Crystal record: HfTiSiGe (Pmmm)

This crystal was derived from ZrTiSiGe (Pmm2; itself made from TiSi by substitution) by replacing Zr by Hf.

How was it computed?
PBE: plane-wave DFT (VASP), gave the structure
PET-OMAD-S: machine-learned potential, relaxed for itself

Computing times, on virtual CPUs of a shared server
Method | k-points | One run
PBE (VASP) | 10×10×8 | 2.1 min on 1 CPU
PET-OMAD-S | n/a | 2.3 s on 1 CPU
One run is the wall time to compute the 4-atom cell from scratch, at fixed geometry with those k-points, plus any analysis of its bands, orbitals and charges, which differs between methods.

A machine-learned potential finds that this structure, once disturbed, distorts and gains at least 62 meV per atom. The density of states is a broadened average over interpolated bands, and can be 20% or more from the value at the Fermi level itself. The Fermi velocity is from interpolated bands, which at times puts it 10 to 20% too low.

Where are the atoms?
The crystal is orthorhombic (Pmmm). Its primitive cell in POSCAR format:
HfTiSiGe
1.0
3.8092 0 0
0 3.8259 0
0 0 4.6496
Si Ti Ge Hf
1 1 1 1
Direct
0.5 0.5 0.0508
0 0 0.0508
0 0.5 0.5508
0.5 0 0.5508

What does the calculation predict?
Property | PBE | PET-OMAD-S
Formation energy (eV/atom) | −0.435 | −0.516
Volume per atom (Å³) | 16.94 | 16.35
Density of states at E_F (states/eV per atom) | 0.53 | n/a
Highest phonon at Γ (cm⁻¹) | n/a | 317
Mean Fermi velocity (10⁵ m/s) | 3.8 | n/a

It has no band gap in PBE, and the states at the Fermi level are mainly Ti d and Hf d.

What is known of its stability?
At 0 K, local-orbital PBEsol in the program CP2K finds no imaginary vibration at the zone centre, though PET-OMAD-S finds almost no stiffness against one strain.